Relaxed structures: Ag6ZnGa

One point defect at a time was put into Ag6ZnGa: Zn vacancy; Zn interstitial; H interstitial. The perfect cell has 32 atoms. Its lattice was held, and the atoms relaxed.

Ag6ZnGa (P4/mmm), relaxed in PBEsol:
{"group": "P4/mmm", "cell": {"a": 4.056, "c": 7.871}, "sites": [["Ag", "1a", 0, 0, 0], ["Ag", "1b", 0, 0, 0.5], ["Ag", "4i", 0, 0.5, 0.2479], ["Ga", "1d", 0.5, 0.5, 0.5], ["Zn", "1c", 0.5, 0.5, 0]]}

Ag6ZnGa (P4/mmm), relaxed in r2SCAN+D4:
{"group": "P4/mmm", "cell": {"a": 4.08, "c": 7.904}, "sites": [["Ag", "1a", 0, 0, 0], ["Ag", "1b", 0, 0, 0.5], ["Ag", "4i", 0, 0.5, 0.2477], ["Ga", "1d", 0.5, 0.5, 0.5], ["Zn", "1c", 0.5, 0.5, 0]]}

A neutral Zn vacancy in Ag6ZnGa (P4/mmm), 32-atom cell, relaxed in r2SCAN:
{"group": "I4/mmm", "cell": {"a": 8.211, "c": 15.845}, "sites": [["Ag", "8f", 0.25, 0.25, 0.25], ["Ag", "8h", 0.2489, 0.2489, 0.5], ["Ag", "16n", 0, 0.2488, 0.1222], ["Ag", "16n", 0, 0.2499, 0.3756], ["Ga", "4d", 0, 0.5, 0.25], ["Ga", "4e", 0, 0, 0.2464], ["Zn", "2b", 0, 0, 0.5], ["Zn", "4c", 0, 0.5, 0]]}

A neutral Zn vacancy in Ag6ZnGa (P4/mmm), 32-atom cell, relaxed in PBEsol:
{"group": "I4/mmm", "cell": {"a": 8.111, "c": 15.742}, "sites": [["Ag", "8f", 0.25, 0.25, 0.25], ["Ag", "8h", 0.2492, 0.2492, 0], ["Ag", "16n", 0, 0.2486, 0.3775], ["Ag", "16n", 0, 0.2501, 0.1244], ["Ga", "4d", 0, 0.5, 0.25], ["Ga", "4e", 0, 0, 0.2532], ["Zn", "2a", 0, 0, 0], ["Zn", "4c", 0, 0.5, 0]]}

A neutral Zn vacancy in Ag6ZnGa (P4/mmm), 32-atom cell, relaxed in r2SCAN+D4:
{"group": "I4/mmm", "cell": {"a": 8.161, "c": 15.807}, "sites": [["Ag", "8f", 0.25, 0.25, 0.25], ["Ag", "8h", 0.2492, 0.2492, 0.5], ["Ag", "16n", 0, 0.2485, 0.1222], ["Ag", "16n", 0, 0.25, 0.3756], ["Ga", "4d", 0, 0.5, 0.25], ["Ga", "4e", 0, 0, 0.2467], ["Zn", "2b", 0, 0, 0.5], ["Zn", "4c", 0, 0.5, 0]]}

A neutral Zn interstitial in Ag6ZnGa (P4/mmm), 32-atom cell, relaxed in r2SCAN:
{"group": "Immm", "cell": {"a": 8.211, "b": 8.211, "c": 15.845}, "sites": [["Ag", "8k", 0.25, 0.25, 0.25], ["Ag", "8l", 0, 0.2081, 0.1357], ["Ag", "8l", 0, 0.2315, 0.3721], ["Ag", "8m", 0.223, 0.5, 0.1134], ["Ag", "8m", 0.2253, 0.5, 0.3705], ["Ag", "8n", 0.2253, 0.2707, 0.5], ["Ga", "4i", 0, 0, 0.2618], ["Ga", "4j", 0, 0.5, 0.2435], ["Zn", "2a", 0, 0, 0], ["Zn", "2b", 0, 0.5, 0.5], ["Zn", "2c", 0, 0, 0.5], ["Zn", "4g", 0, 0.36, 0]]}

A neutral Zn interstitial in Ag6ZnGa (P4/mmm), 32-atom cell, relaxed in PBEsol:
{"group": "Immm", "cell": {"a": 8.111, "b": 8.111, "c": 15.742}, "sites": [["Ag", "8k", 0.25, 0.25, 0.25], ["Ag", "8l", 0, 0.21, 0.1359], ["Ag", "8l", 0, 0.2314, 0.3714], ["Ag", "8m", 0.2225, 0.5, 0.1139], ["Ag", "8m", 0.2267, 0.5, 0.371], ["Ag", "8n", 0.2239, 0.2694, 0.5], ["Ga", "4i", 0, 0, 0.2608], ["Ga", "4j", 0, 0.5, 0.2445], ["Zn", "2a", 0, 0, 0], ["Zn", "2b", 0, 0.5, 0.5], ["Zn", "2c", 0, 0, 0.5], ["Zn", "4g", 0, 0.3598, 0]]}

A neutral Zn interstitial in Ag6ZnGa (P4/mmm), 32-atom cell, relaxed in r2SCAN+D4:
{"group": "Immm", "cell": {"a": 8.161, "b": 8.161, "c": 15.807}, "sites": [["Ag", "8k", 0.25, 0.25, 0.25], ["Ag", "8l", 0, 0.2089, 0.1357], ["Ag", "8l", 0, 0.2313, 0.372], ["Ag", "8m", 0.2229, 0.5, 0.1137], ["Ag", "8m", 0.2257, 0.5, 0.3707], ["Ag", "8n", 0.2249, 0.2703, 0.5], ["Ga", "4i", 0, 0, 0.2614], ["Ga", "4j", 0, 0.5, 0.2438], ["Zn", "2a", 0, 0, 0], ["Zn", "2b", 0, 0.5, 0.5], ["Zn", "2c", 0, 0, 0.5], ["Zn", "4g", 0, 0.36, 0]]}

A neutral H interstitial in Ag6ZnGa (P4/mmm), 32-atom cell, relaxed in r2SCAN:
{"group": "Imm2", "cell": {"a": 8.211, "b": 15.845, "c": 8.211}, "sites": [["Ag", "4c", 0.2406, 0, 0.2565], ["Ag", "4c", 0.2489, 0, 0.754], ["Ag", "4d", 0, 0.1235, 0.7599], ["Ag", "4d", 0, 0.1264, 0.2543], ["Ag", "4d", 0, 0.3734, 0.2525], ["Ag", "4d", 0, 0.3748, 0.7564], ["Ag", "8e", 0.2465, 0.1248, 0.5074], ["Ag", "8e", 0.2473, 0.377, 0.5057], ["Ag", "8e", 0.248, 0.2504, 0.7572], ["Ga", "4d", 0, 0.2495, 0.0053], ["Ga", "4d", 0, 0.251, 0.5074], ["H", "2b", 0, 0.5, 0.7999], ["Zn", "2a", 0, 0, 0.0064], ["Zn", "2a", 0, 0, 0.5064], ["Zn", "2b", 0, 0.5, 0.0251], ["Zn", "2b", 0, 0.5, 0.4881]]}

A neutral H interstitial in Ag6ZnGa (P4/mmm), 32-atom cell, relaxed in r2SCAN+D4:
{"group": "Imm2", "cell": {"a": 8.161, "b": 15.807, "c": 8.161}, "sites": [["Ag", "4c", 0.2417, 0, 0.2564], ["Ag", "4c", 0.2483, 0, 0.7548], ["Ag", "4d", 0, 0.1239, 0.7592], ["Ag", "4d", 0, 0.1259, 0.255], ["Ag", "4d", 0, 0.3738, 0.7565], ["Ag", "4d", 0, 0.3741, 0.2536], ["Ag", "8e", 0.2474, 0.1245, 0.5074], ["Ag", "8e", 0.2478, 0.3768, 0.5059], ["Ag", "8e", 0.2492, 0.2502, 0.7572], ["Ga", "4d", 0, 0.2495, 0.0058], ["Ga", "4d", 0, 0.2507, 0.5074], ["H", "2b", 0, 0.5, 0.7931], ["Zn", "2a", 0, 0, 0.0064], ["Zn", "2a", 0, 0, 0.5065], ["Zn", "2b", 0, 0.5, 0.0236], ["Zn", "2b", 0, 0.5, 0.4907]]}
